Relaxed structures from a DFT study of interstitial Au in ZnInGaO4 (R3m)

They can include metastable forms and reference structures, such as a clean host or a free molecule. Learned potentials proposed many of the starting structures, and made any amorphous part.

A periodic cell (AuGa9In9O36Zn9, charge +3), relaxed in r2SCAN:
64
Lattice="-4.966 -8.6013 0 4.966 -8.6013 0 -1.6553 -4.7785 8.5883" pbc="T T T"
Zn -0.038 -11.516 0.013
Zn 1.596 -8.546 0.007
Zn 3.287 -5.822 0.032
Zn -4.781 -8.424 0.064
Zn -3.015 -11.586 0.157
Au 2.753 -11.258 0.273
O -3.279 -9.631 0.549
O 3.475 -9.402 0.492
O 0.139 -3.778 0.536
O 0.013 -15.246 0.628
O 1.503 -12.746 0.597
O -0.015 -9.613 0.556
O -1.608 -6.771 0.595
O 1.592 -6.661 0.572
O -1.532 -12.573 0.658
O 3.123 -11.416 2.281
O 1.669 -8.627 2.406
O 0.029 -17.232 2.495
O -3.267 -11.502 2.55
O 0.003 -11.518 2.526
Ga 0.026 -9.614 2.521
Ga -1.654 -6.756 2.547
Ga 1.628 -6.71 2.53
Ga 0.017 -3.829 2.474
Ga -0.02 -15.33 2.602
O -1.672 -14.406 2.582
O 1.651 -14.427 2.65
Ga 1.548 -12.555 2.646
Ga -1.63 -12.504 2.621
Ga -3.296 -9.6 2.556
Ga 3.321 -9.472 2.628
O -1.639 -8.67 2.61
O -0.034 -5.738 2.593
O -0.124 -3.771 4.404
O -1.678 -18.227 4.499
O -3.342 -15.396 4.489
O -0.048 -15.382 4.545
O -1.65 -12.465 4.535
O 1.68 -12.438 4.533
O -3.38 -9.562 4.515
O 0.079 -9.624 4.476
O -1.714 -6.771 4.536
In -1.629 -8.726 5.352
In -0.002 -5.744 5.38
In 1.572 -14.35 5.482
In -3.343 -11.505 5.516
In -0.059 -17.268 5.6
In -1.699 -14.385 5.582
In -0.02 -11.502 5.622
In 3.278 -11.511 5.636
In 1.636 -8.657 5.6
O -3.392 -13.411 6.561
O -0.028 -13.414 6.638
O -4.987 -10.589 6.613
O -1.703 -10.492 6.584
O -1.708 -16.303 6.65
O 1.64 -10.557 6.663
O -0.126 -7.654 6.674
O -1.648 -4.986 6.678
O -3.47 -7.557 6.824
Zn -1.678 -6.926 7.689
Zn -3.277 -13.429 8.519
Zn -4.903 -10.727 8.539
Zn -1.687 -10.47 8.543

A periodic cell (AuGa9In9O36Zn9, charge +1), relaxed in r2SCAN:
64
Lattice="-4.966 -8.6013 0 4.966 -8.6013 0 -1.6553 -4.7785 8.5883" pbc="T T T"
Zn 1.603 -14.291 0.019
Zn 3.249 -11.442 0.019
Zn 1.653 -8.589 0
Zn 3.302 -5.733 0
Zn -3.366 -11.59 0.308
Zn -1.575 -8.485 0.309
O -0.022 -15.314 0.554
O -1.601 -12.447 0.621
O 1.613 -12.396 0.591
O 0.049 -9.587 0.621
O 3.322 -9.522 0.554
O 1.609 -6.66 0.594
O -1.658 -6.568 0.61
O -0.102 -3.875 0.61
O -3.376 -9.514 0.689
Ga -0.014 -15.299 2.532
O -1.652 -14.341 2.542
O 1.609 -14.312 2.498
O -3.31 -11.481 2.474
O 3.271 -11.435 2.498
Ga 3.313 -9.536 2.532
O -1.64 -8.588 2.474
O 1.666 -8.595 2.54
Ga -1.736 -6.672 2.518
Ga 1.671 -6.695 2.51
Ga -0.05 -3.754 2.517
O -0.015 -17.191 2.601
Ga -1.634 -12.436 2.576
Ga 1.633 -12.407 2.555
O -0.006 -11.46 2.632
Ga 0.025 -9.562 2.575
Ga -3.328 -9.542 2.609
O -0.048 -5.702 2.693
O -1.645 -18.181 4.494
O -3.297 -15.296 4.45
O 0.029 -15.283 4.494
O -1.694 -12.428 4.503
O 1.691 -12.442 4.503
O -4.937 -12.258 4.458
O -3.279 -9.57 4.511
O -0.012 -9.515 4.503
O -1.782 -6.792 4.457
In -0.17 -5.634 4.952
In 0.016 -17.207 5.532
In -1.592 -14.331 5.519
In 0.006 -11.467 5.527
In 1.687 -8.651 5.52
In 1.634 -14.338 5.617
In -3.293 -11.438 5.626
In 3.305 -11.442 5.615
In -1.668 -8.622 5.627
O -1.602 -4.804 6.529
O -1.613 -16.266 6.589
O 0.026 -13.356 6.63
O -4.957 -10.5 6.646
O -1.63 -10.521 6.614
O 1.652 -10.539 6.631
O -3.312 -7.653 6.647
O -2.952 -13.155 6.865
O -0.01 -8.056 6.865
Au -4.004 -14.883 7.085
Zn -1.662 -10.506 8.535
Zn -1.651 -4.778 8.526
Zn -1.659 -16.241 8.56

A periodic cell (AuGa9In9O36Zn9, charge +3), relaxed in HSE06:
64
Lattice="-4.966 -8.6013 0 4.966 -8.6013 0 -1.6553 -4.7785 8.5883" pbc="T T T"
Zn -3.294 -11.475 0.002
Zn -4.805 -8.538 0.074
Zn -1.627 -3.033 0.062
Au 1.152 -8.303 0.297
O -0.104 -9.784 0.55
O -1.635 -6.699 0.512
O 1.806 -6.479 0.548
O 0.068 -15.254 0.56
O 1.662 -12.496 0.56
O -1.661 -12.418 0.587
O 3.51 -9.671 0.597
O -3.298 -9.595 0.592
O 0.039 -3.807 0.592
O 1.485 -8.498 2.262
O -1.666 -8.627 2.442
Ga -1.572 -6.734 2.426
O 0.022 -5.706 2.438
O 0 -17.168 2.526
Ga -0.024 -15.279 2.491
Ga 1.637 -12.403 2.49
O -0.014 -11.501 2.549
O 3.285 -11.479 2.534
Ga 3.332 -9.566 2.503
O 1.704 -14.359 2.634
O -1.631 -14.301 2.551
Ga -1.67 -12.411 2.557
O -3.321 -11.459 2.611
Ga -3.326 -9.555 2.561
Ga -0.112 -9.641 2.621
Ga 1.676 -6.546 2.622
Ga -0.006 -3.804 2.56
O 3.211 -9.494 4.391
O -1.481 -6.785 4.387
O -3.334 -15.292 4.493
O -0.073 -15.24 4.476
O -5.037 -12.454 4.512
O -1.657 -12.418 4.537
O 1.576 -12.381 4.477
O -3.319 -9.475 4.512
O -0.007 -9.532 4.493
In 1.772 -14.399 4.867
In -0.046 -17.166 5.501
In -3.345 -11.445 5.521
In 3.26 -11.44 5.496
In -1.725 -14.316 5.568
In -0.048 -11.411 5.571
In -1.669 -8.578 5.604
In 1.623 -8.577 5.575
In -0.023 -5.727 5.607
O -5.022 -10.476 6.533
O -1.665 -16.24 6.572
O -3.375 -13.354 6.613
O -1.707 -10.461 6.613
O 1.65 -10.5 6.57
O -0.027 -7.626 6.624
O -3.371 -7.439 6.595
O -1.86 -4.821 6.597
O -0.269 -13.222 6.882
Zn 1.378 -14.165 7.371
Zn -3.169 -19.031 8.512
Zn -1.653 -16.403 8.515
Zn -4.915 -10.539 8.479
Zn -3.374 -13.416 8.569
Zn -1.652 -10.433 8.571

A periodic cell (AuGa9In9O36Zn9, charge +2, net moment 1 μB), relaxed in HSE06:
64
Lattice="-4.966 -8.6013 0 4.966 -8.6013 0 -1.6553 -4.7785 8.5883" pbc="T T T"
Zn -3.295 -11.475 0.005
Zn -4.795 -8.54 0.075
Zn -1.621 -3.04 0.072
Au 1.035 -8.239 0.215
O -1.669 -6.679 0.539
O 0.044 -15.253 0.558
O 1.648 -12.476 0.558
O -1.658 -12.419 0.585
O -0.179 -9.779 0.575
O 3.553 -9.694 0.613
O -3.284 -9.59 0.59
O 1.76 -6.417 0.574
O 0.043 -3.824 0.59
O 1.604 -8.566 2.391
O 0.01 -17.181 2.51
Ga -0.027 -15.289 2.491
Ga -1.671 -12.411 2.54
Ga 1.644 -12.395 2.49
O 3.301 -11.481 2.512
Ga 3.322 -9.559 2.525
O -1.66 -8.607 2.485
Ga -1.6 -6.718 2.466
O 0.007 -5.72 2.484
O -1.636 -14.309 2.565
O 1.679 -14.345 2.642
O -3.327 -11.455 2.584
O -0.009 -11.491 2.565
Ga -3.314 -9.552 2.563
Ga -0.064 -9.609 2.586
Ga 1.672 -6.602 2.587
Ga -0.003 -3.816 2.563
O -1.701 -18.127 4.437
O -0.074 -15.303 4.445
O 1.632 -12.349 4.445
O -1.547 -6.748 4.428
O -3.345 -15.29 4.488
O -5.024 -12.446 4.517
O -1.684 -12.403 4.501
O -3.317 -9.49 4.516
O -0.014 -9.522 4.487
In 1.696 -14.355 4.944
In -0.033 -17.177 5.53
In -1.716 -14.323 5.517
In -3.337 -11.449 5.522
In -0.037 -11.416 5.517
In 3.276 -11.446 5.529
In -1.672 -8.572 5.6
In 1.631 -8.582 5.551
In -0.029 -5.728 5.602
O -1.671 -16.237 6.57
O -3.358 -13.358 6.604
O -0.086 -13.325 6.554
O -5.001 -10.488 6.564
O -1.694 -10.475 6.604
O 1.644 -10.496 6.57
O -0.023 -7.628 6.624
O -3.37 -7.463 6.616
O -1.839 -4.811 6.617
Zn 1.343 -14.149 7.467
Zn -3.207 -19.038 8.512
Zn -1.666 -16.369 8.512
Zn -4.941 -10.524 8.506
Zn -3.379 -13.391 8.562
Zn -1.678 -10.442 8.561

A periodic cell (AuGa9In9O36Zn9, charge +1), relaxed in HSE06:
64
Lattice="-4.966 -8.6013 0 4.966 -8.6013 0 -1.6553 -4.7785 8.5883" pbc="T T T"
Zn -0.025 -11.423 0.001
Zn 4.934 -8.57 0.006
Zn 1.027 -5.087 0.024
O 1.624 -12.385 0.54
O -0.014 -15.293 0.63
O -1.745 -12.404 0.554
O -3.342 -9.503 0.624
O -0.028 -9.518 0.568
O 3.29 -9.524 0.556
O 1.874 -6.66 0.604
O 0.08 -3.558 0.589
O -2.127 -6.938 0.688
O -0.034 -5.71 2.36
Ga 1.627 -12.386 2.527
O -0.03 -11.438 2.483
O 3.269 -11.434 2.49
Ga -0.007 -9.515 2.536
Ga 3.296 -9.514 2.516
O 1.641 -8.555 2.481
Ga -1.702 -6.657 2.549
Ga 1.663 -6.649 2.548
Ga -0.048 -3.78 2.502
O -0.004 -17.167 2.551
Ga -0.007 -15.25 2.587
O -1.643 -14.258 2.611
O 1.62 -14.266 2.575
Ga -1.673 -12.377 2.555
Ga -3.324 -9.514 2.566
O -3.325 -11.436 2.653
O -1.663 -8.587 2.653
O -0.109 -3.852 4.422
O -1.668 -18.115 4.46
O -0.013 -15.264 4.527
O -3.343 -15.238 4.46
O 1.635 -12.389 4.483
O -1.659 -12.331 4.54
O -3.323 -9.537 4.539
O 0.041 -9.527 4.465
O -1.677 -6.605 4.472
In -3.444 -11.496 5.316
In -1.649 -8.511 5.431
In -1.671 -14.293 5.538
In 0.042 -11.432 5.521
In 3.26 -11.436 5.512
In 1.66 -8.552 5.515
In -0.046 -5.707 5.541
In -0.027 -17.164 5.576
In 1.627 -14.292 5.586
O -3.37 -13.378 6.547
O -1.691 -16.197 6.616
O -0.032 -13.322 6.616
O -5.049 -10.5 6.555
O 1.68 -10.448 6.602
O -3.305 -7.618 6.59
O 0.007 -7.587 6.569
O -1.681 -4.735 6.62
O -1.266 -10.203 6.683
Au -2.611 -10.996 7.886
Zn -3.118 -19.081 8.528
Zn -0.181 -19.022 8.546
Zn -4.898 -16.02 8.488
Zn -3.346 -13.51 8.521
Zn 1.632 -16.203 8.554
Zn -0.015 -13.331 8.587

A periodic cell (AuGa9In9O36Zn9, charge +3), relaxed in DD-RSH-CAM:
64
Lattice="-4.966 -8.6013 0 4.966 -8.6013 0 -1.6553 -4.7785 8.5883" pbc="T T T"
Zn -3.294 -11.475 0.004
Zn -4.811 -8.542 0.088
Zn -1.627 -3.025 0.076
Au 1.153 -8.301 0.305
O -1.634 -6.699 0.522
O 0.065 -15.254 0.572
O 1.661 -12.493 0.572
O -1.659 -12.419 0.595
O -0.1 -9.776 0.559
O 3.496 -9.663 0.598
O -3.299 -9.592 0.602
O 1.8 -6.486 0.557
O 0.037 -3.807 0.602
O 1.479 -8.495 2.261
O -1.663 -8.627 2.445
Ga -1.572 -6.734 2.428
O 0.023 -5.708 2.44
O 0.003 -17.169 2.522
Ga -0.027 -15.279 2.496
Ga 1.636 -12.401 2.495
O -0.014 -11.498 2.548
O 3.286 -11.48 2.53
Ga 3.34 -9.57 2.503
O 1.703 -14.359 2.636
O -1.634 -14.302 2.55
Ga -1.668 -12.413 2.559
O -3.319 -11.46 2.609
Ga -3.323 -9.556 2.563
Ga -0.114 -9.641 2.622
Ga 1.675 -6.545 2.623
Ga -0.004 -3.806 2.562
O 3.216 -9.497 4.387
O -1.487 -6.783 4.384
O -3.33 -15.292 4.49
O -0.068 -15.24 4.474
O -5.037 -12.452 4.51
O -1.654 -12.42 4.54
O 1.578 -12.386 4.476
O -3.32 -9.476 4.511
O -0.006 -9.536 4.49
In 1.773 -14.4 4.857
In -0.045 -17.166 5.497
In -3.344 -11.445 5.519
In 3.261 -11.441 5.493
In -1.724 -14.317 5.567
In -0.047 -11.412 5.57
In -1.665 -8.58 5.592
In 1.625 -8.579 5.564
In -0.021 -5.729 5.595
O -5.02 -10.477 6.525
O -1.665 -16.243 6.561
O -3.378 -13.359 6.602
O -1.704 -10.457 6.602
O 1.653 -10.499 6.559
O -0.025 -7.627 6.609
O -3.368 -7.432 6.588
O -1.864 -4.828 6.589
O -0.27 -13.221 6.897
Zn 1.384 -14.169 7.367
Zn -3.178 -19.035 8.516
Zn -1.654 -16.394 8.519
Zn -4.92 -10.535 8.485
Zn -3.377 -13.416 8.57
Zn -1.653 -10.43 8.572

A periodic cell (AuGa9In9O36Zn9, charge +2, net moment 1 μB), relaxed in DD-RSH-CAM:
64
Lattice="-4.966 -8.6013 0 4.966 -8.6013 0 -1.6553 -4.7785 8.5883" pbc="T T T"
Zn -3.297 -11.473 0.007
Zn -4.811 -8.544 0.098
Zn -1.625 -3.024 0.095
Au 1.057 -8.252 0.215
O -1.661 -6.683 0.548
O 0.044 -15.25 0.571
O 1.645 -12.477 0.571
O -1.659 -12.418 0.596
O -0.187 -9.776 0.594
O 3.517 -9.673 0.608
O -3.288 -9.585 0.603
O 1.755 -6.412 0.593
O 0.038 -3.823 0.603
O 1.593 -8.561 2.396
O 0.007 -17.184 2.5
Ga -0.032 -15.291 2.492
Ga -1.671 -12.411 2.545
Ga 1.643 -12.39 2.492
O 3.302 -11.477 2.501
Ga 3.32 -9.558 2.526
O -1.663 -8.61 2.496
Ga -1.594 -6.721 2.462
O 0.007 -5.717 2.495
O -1.636 -14.307 2.566
O 1.68 -14.346 2.636
O -3.326 -11.455 2.581
O -0.011 -11.493 2.566
Ga -3.315 -9.554 2.567
Ga -0.07 -9.613 2.593
Ga 1.672 -6.595 2.593
Ga -0.001 -3.814 2.567
O -1.7 -18.128 4.433
O -0.067 -15.305 4.441
O 1.637 -12.354 4.441
O -1.544 -6.75 4.423
O -3.336 -15.288 4.49
O -5.026 -12.443 4.516
O -1.686 -12.402 4.506
O -3.321 -9.49 4.516
O -0.011 -9.53 4.49
In 1.703 -14.359 4.911
In -0.033 -17.179 5.53
In -1.707 -14.321 5.521
In -3.34 -11.447 5.527
In -0.034 -11.424 5.521
In 3.278 -11.445 5.529
In 1.634 -8.584 5.547
In -1.669 -8.574 5.589
In -0.026 -5.729 5.59
O -1.668 -16.24 6.561
O -3.36 -13.362 6.591
O -0.087 -13.325 6.551
O -5.001 -10.487 6.557
O -1.691 -10.471 6.59
O 1.648 -10.498 6.56
O -0.021 -7.628 6.609
O -3.367 -7.461 6.608
O -1.838 -4.814 6.609
Zn 1.375 -14.167 7.418
Zn -3.218 -19.039 8.519
Zn -1.671 -16.359 8.519
Zn -4.942 -10.523 8.513
Zn -3.379 -13.399 8.56
Zn -1.67 -10.438 8.56

A periodic cell (AuGa9In9O36Zn9, charge +1), relaxed in DD-RSH-CAM:
64
Lattice="-4.966 -8.6013 0 4.966 -8.6013 0 -1.6553 -4.7785 8.5883" pbc="T T T"
Zn -0.028 -11.425 0.005
Zn 1.643 -8.553 0.005
Zn 4.938 -8.566 0.013
Zn 1.012 -5.097 0.021
O 1.621 -12.388 0.55
O -0.011 -15.287 0.639
O -1.757 -12.412 0.557
O -3.338 -9.504 0.632
O -0.033 -9.519 0.576
O 3.293 -9.521 0.569
O 1.87 -6.656 0.615
O 0.081 -3.567 0.599
O -2.107 -6.925 0.693
O -0.029 -5.708 2.374
Ga 1.627 -12.387 2.531
O -0.033 -11.44 2.482
O 3.268 -11.433 2.49
Ga -0.008 -9.516 2.539
Ga 3.295 -9.514 2.521
O 1.639 -8.556 2.483
Ga -0.05 -3.778 2.504
O -0.004 -17.167 2.552
Ga -0.005 -15.249 2.59
O -1.642 -14.258 2.609
O 1.622 -14.267 2.575
Ga -1.675 -12.379 2.556
Ga -3.323 -9.511 2.568
O -1.663 -8.587 2.647
Ga -1.701 -6.657 2.553
Ga 1.666 -6.652 2.553
O -3.325 -11.435 2.652
O -0.111 -3.849 4.42
O -1.668 -18.115 4.462
O -0.014 -15.262 4.527
O -3.339 -15.24 4.461
O 1.636 -12.385 4.482
O -1.661 -12.331 4.537
O -3.319 -9.537 4.538
O 0.041 -9.524 4.464
O -1.675 -6.61 4.473
In -3.448 -11.498 5.294
In -1.647 -8.511 5.433
In -1.67 -14.292 5.536
In 0.043 -11.431 5.513
In 3.259 -11.435 5.511
In 1.661 -8.552 5.513
In -0.045 -5.707 5.533
In -0.025 -17.163 5.568
In 1.628 -14.291 5.577
O -3.371 -13.373 6.536
O -5.044 -10.501 6.544
O -1.689 -16.198 6.607
O -0.029 -13.32 6.606
O 1.68 -10.45 6.596
O -3.308 -7.615 6.581
O 0.008 -7.582 6.563
O -1.681 -4.737 6.611
O -1.266 -10.208 6.669
Au -2.61 -10.999 7.872
Zn -3.124 -19.092 8.534
Zn -4.91 -16.02 8.494
Zn -3.351 -13.499 8.528
Zn -0.171 -19.03 8.554
Zn 1.633 -16.2 8.56

A periodic cell (AuGa9In9O36Zn9, charge +2, atomic moments summing to 0.9 μB), relaxed in r2SCAN:
64
Lattice="-4.966 -8.6013 0 4.966 -8.6013 0 -1.6553 -4.7785 8.5883" pbc="T T T"
Zn -0.006 -17.166 0.004
Zn -3.146 -11.37 0.071
Zn 3.156 -11.342 0.064
Au 0.02 -6.461 0.16
O -0.002 -15.287 0.582
O -1.611 -12.433 0.576
O 1.632 -12.419 0.554
O -0.013 -9.56 0.557
O -3.297 -9.511 0.566
O 3.324 -9.511 0.582
O -1.945 -6.768 0.558
O 1.968 -6.739 0.591
O 0 -3.486 0.611
O 0.017 -5.783 2.356
O 0 -17.205 2.51
Ga 0.004 -15.305 2.546
O 1.617 -14.316 2.533
Ga 1.645 -12.428 2.549
O -3.274 -11.494 2.509
O 0.009 -11.48 2.533
O 3.289 -11.474 2.528
Ga -3.348 -9.586 2.489
Ga 0.043 -9.584 2.486
O 1.665 -8.603 2.498
Ga -1.731 -6.655 2.506
Ga 0.001 -3.81 2.512
O -1.623 -14.343 2.629
Ga -1.627 -12.445 2.556
Ga 3.316 -9.558 2.557
O -1.65 -8.595 2.632
Ga 1.733 -6.718 2.599
O -4.97 -12.52 4.431
O -3.377 -9.626 4.427
O 0.073 -9.611 4.433
O -1.629 -6.586 4.428
O -1.652 -18.165 4.485
O -3.37 -15.327 4.515
O 0.059 -15.349 4.524
O 1.671 -12.472 4.493
O -1.644 -12.447 4.498
In -1.653 -8.584 4.964
In -1.641 -14.372 5.522
In -3.344 -11.536 5.483
In 0.036 -11.521 5.51
In 3.319 -11.501 5.5
In 0.001 -17.241 5.566
In 1.669 -14.364 5.6
In 1.659 -8.637 5.569
In -0.01 -5.773 5.635
O -1.663 -10.574 6.496
O -1.661 -16.264 6.612
O -3.306 -13.42 6.59
O 0.002 -13.421 6.616
O -4.962 -10.557 6.567
O 1.66 -10.54 6.576
O -3.177 -7.785 6.608
O -0.122 -7.786 6.627
O -1.651 -4.797 6.632
Zn -1.664 -8.974 7.493
Zn -3.188 -19.055 8.505
Zn -0.124 -19.052 8.507
Zn -3.324 -13.44 8.523
Zn -1.651 -16.24 8.561
Zn 0.04 -13.428 8.562
